Relaxed structures from a DFT study of Bi on Hf's site in HfZrO4 (Cmmm)

They can include metastable forms and reference structures, such as a clean host or a free molecule. Learned potentials proposed many of the starting structures, and made any amorphous part.

A periodic cell (BiHf11O48Zr12, charge +1), relaxed in DD-RSH-CAM:
72
Lattice="6.855 -6.8707 0 -6.855 -6.8707 0 0 0 -9.7154" pbc="T T T"
Bi 0.002 -0.002 -9.714
O 0 -12.419 -8.114
Zr 0.001 -10.271 -8.1
O -3.422 -8.977 -8.097
O 3.423 -8.976 -8.097
O 0.001 -8.192 -8.097
Zr -3.402 -6.873 -8.072
Zr 3.404 -6.872 -8.072
O 0.001 -5.552 -8.097
O -3.421 -4.768 -8.097
O 3.424 -4.768 -8.097
Zr 0.001 -3.472 -8.101
O 0.001 -1.325 -8.113
O -1.324 -10.315 -6.48
O 1.326 -10.314 -6.48
O -4.763 -6.872 -6.481
O -2.097 -6.872 -6.473
Hf 0.001 -6.872 -6.471
O 2.099 -6.872 -6.473
O 4.765 -6.872 -6.481
Hf -3.427 -3.437 -6.478
O -1.324 -3.43 -6.48
O 1.326 -3.431 -6.48
Hf 3.428 -3.437 -6.477
Hf 0.001 0 -6.441
O 0.001 -12.419 -4.858
Zr 0.001 -10.291 -4.858
O -3.427 -8.978 -4.858
O 3.429 -8.978 -4.858
O 0.001 -8.197 -4.858
Zr -3.439 -6.873 -4.859
Zr 3.441 -6.872 -4.858
O 0.001 -5.547 -4.858
O -3.427 -4.766 -4.858
O 3.429 -4.767 -4.858
Zr 0.001 -3.452 -4.859
O 0.001 -1.325 -4.859
Hf 0.001 -0.002 -3.276
O -1.324 -10.314 -3.236
O 1.325 -10.315 -3.236
O -4.763 -6.872 -3.236
O -2.097 -6.872 -3.243
Hf 0.001 -6.873 -3.245
O 2.098 -6.872 -3.243
O 4.765 -6.872 -3.235
Hf -3.427 -3.436 -3.239
O -1.324 -3.43 -3.236
O 1.325 -3.43 -3.236
Hf 3.428 -3.436 -3.239
O 0.001 -12.42 -1.602
Zr 0 -10.271 -1.615
O -3.422 -8.977 -1.619
O 3.423 -8.977 -1.619
O 0.001 -8.192 -1.619
Zr -3.402 -6.873 -1.643
Zr 3.403 -6.872 -1.643
O 0.001 -5.552 -1.619
O -3.421 -4.768 -1.619
O 3.423 -4.767 -1.62
Zr 0.001 -3.473 -1.615
O 0.001 -1.324 -1.602
O -1.325 -10.304 -0.001
O 1.326 -10.304 0
O -4.779 -6.872 0
O -2.107 -6.872 0
Hf 0.001 -6.872 0
O 2.109 -6.872 0
O 4.78 -6.872 -0.001
Hf -3.427 -3.436 0
O -1.325 -3.44 0
O 1.327 -3.441 0
Hf 3.428 -3.436 0

A periodic cell (BiHf11O48Zr12, charge -1), relaxed in DD-RSH-CAM:
72
Lattice="6.855 -6.8707 0 -6.855 -6.8707 0 0 0 -9.7154" pbc="T T T"
Zr 0.001 -10.296 -8.083
O -3.414 -8.984 -8.095
O 3.413 -8.984 -8.094
O 0.002 -8.192 -8.091
Zr -3.386 -6.871 -8.093
Zr 3.386 -6.871 -8.093
O 0.001 -5.555 -8.093
O -3.41 -4.759 -8.095
O 3.413 -4.759 -8.096
Zr 0 -3.449 -8.082
O 0 -12.325 -7.908
O 0.002 -1.424 -7.898
O -1.338 -10.255 -6.464
O 1.34 -10.256 -6.464
O -4.735 -6.87 -6.485
O -2.082 -6.872 -6.452
Hf 0 -6.871 -6.469
O 2.084 -6.871 -6.452
O 4.737 -6.871 -6.485
O -1.338 -3.492 -6.463
O 1.34 -3.492 -6.463
Hf -3.427 -3.437 -6.474
Hf 3.428 -3.436 -6.474
Hf 0 0 -6.454
O 0.001 -12.394 -4.858
Zr 0.001 -10.303 -4.858
O -3.461 -8.98 -4.858
O 3.461 -8.98 -4.858
O 0.001 -8.195 -4.858
Zr -3.44 -6.871 -4.858
Zr 3.442 -6.872 -4.858
O 0.001 -5.551 -4.858
O -3.46 -4.764 -4.858
O 3.462 -4.764 -4.858
Zr 0.001 -3.44 -4.858
O 0.001 -1.349 -4.858
O -1.338 -10.255 -3.252
O 1.34 -10.256 -3.252
O -2.082 -6.872 -3.264
O 2.084 -6.871 -3.264
O -1.339 -3.491 -3.254
O 1.34 -3.493 -3.253
Hf 0.002 -0.001 -3.262
O -4.735 -6.87 -3.231
Hf 0.001 -6.872 -3.247
O 4.737 -6.871 -3.231
Hf -3.426 -3.436 -3.242
Hf 3.428 -3.437 -3.242
O -0.001 -12.325 -1.809
O 0 -1.424 -1.819
Zr 0 -10.296 -1.633
O -3.413 -8.983 -1.621
O 3.414 -8.984 -1.621
O 0.001 -8.192 -1.625
Zr -3.384 -6.871 -1.623
Zr 3.388 -6.871 -1.623
O 0 -5.555 -1.623
O -3.41 -4.759 -1.621
O 3.413 -4.759 -1.621
Zr 0.001 -3.45 -1.634
O -1.328 -10.326 0
O 1.329 -10.327 0
O -4.599 -6.868 -0.001
O -2.053 -6.874 0
Hf 0.001 -6.874 0
O 2.055 -6.872 -0.001
O 4.601 -6.87 0
Hf -3.427 -3.435 0
O -1.327 -3.414 0
O 1.329 -3.415 -0.001
Hf 3.428 -3.435 0
Bi 0.001 -0.005 -0.001

A periodic cell (BiHf11O48Zr12, net moment 1 μB), relaxed in DD-RSH-CAM:
72
Lattice="6.855 -6.8707 0 -6.855 -6.8707 0 0 0 -9.7154" pbc="T T T"
Zr 0.001 -10.283 -8.092
O -3.416 -8.981 -8.096
O 3.417 -8.981 -8.096
O 0.001 -8.192 -8.095
Zr -3.392 -6.873 -8.081
Zr 3.394 -6.873 -8.081
O 0.001 -5.554 -8.096
O -3.415 -4.764 -8.096
O 3.418 -4.764 -8.096
Zr 0.001 -3.462 -8.092
O 0 -12.37 -8.002
O 0.001 -1.376 -8
O -1.33 -10.284 -6.472
O 1.333 -10.284 -6.472
O -4.748 -6.872 -6.483
O -2.089 -6.873 -6.462
Hf 0.001 -6.872 -6.471
O 2.091 -6.872 -6.462
O 4.75 -6.873 -6.483
O -1.331 -3.462 -6.472
O 1.333 -3.462 -6.472
Hf -3.427 -3.438 -6.476
Hf 3.428 -3.438 -6.476
Hf 0.001 -0.001 -6.447
O 0.001 -12.405 -4.858
Zr 0.001 -10.297 -4.858
O -3.445 -8.98 -4.858
O 3.446 -8.98 -4.858
O 0.001 -8.196 -4.859
Zr -3.441 -6.873 -4.858
Zr 3.443 -6.873 -4.858
O 0.001 -5.55 -4.859
O -3.444 -4.766 -4.858
O 3.447 -4.766 -4.858
Zr 0.001 -3.448 -4.858
O 0.001 -1.34 -4.858
O -2.089 -6.873 -3.255
O 2.091 -6.873 -3.255
Hf 0.001 -0.002 -3.27
O -1.331 -10.284 -3.244
O 1.333 -10.284 -3.244
O -4.749 -6.872 -3.233
Hf 0.001 -6.873 -3.246
O 4.751 -6.873 -3.233
O -1.331 -3.462 -3.245
O 1.333 -3.463 -3.245
Hf -3.426 -3.437 -3.24
Hf 3.428 -3.438 -3.241
O 0.001 -12.369 -1.715
O 0.001 -1.377 -1.717
Zr 0.001 -10.283 -1.625
O -3.416 -8.981 -1.621
O 3.417 -8.981 -1.621
O 0.001 -8.192 -1.622
Zr -3.392 -6.873 -1.636
Zr 3.394 -6.873 -1.635
O 0.001 -5.554 -1.621
O -3.415 -4.765 -1.621
O 3.418 -4.764 -1.621
Zr 0.001 -3.462 -1.625
O -1.326 -10.316 -0.001
O 1.328 -10.317 -0.001
O -4.68 -6.872 -0.001
O -2.08 -6.874 -0.001
Hf 0.001 -6.873 0
O 2.082 -6.873 -0.001
O 4.682 -6.873 -0.001
Hf -3.426 -3.437 -0.001
O -1.326 -3.428 -0.001
O 1.328 -3.429 -0.001
Hf 3.428 -3.437 -0.001
Bi 0.001 -0.003 -0.002
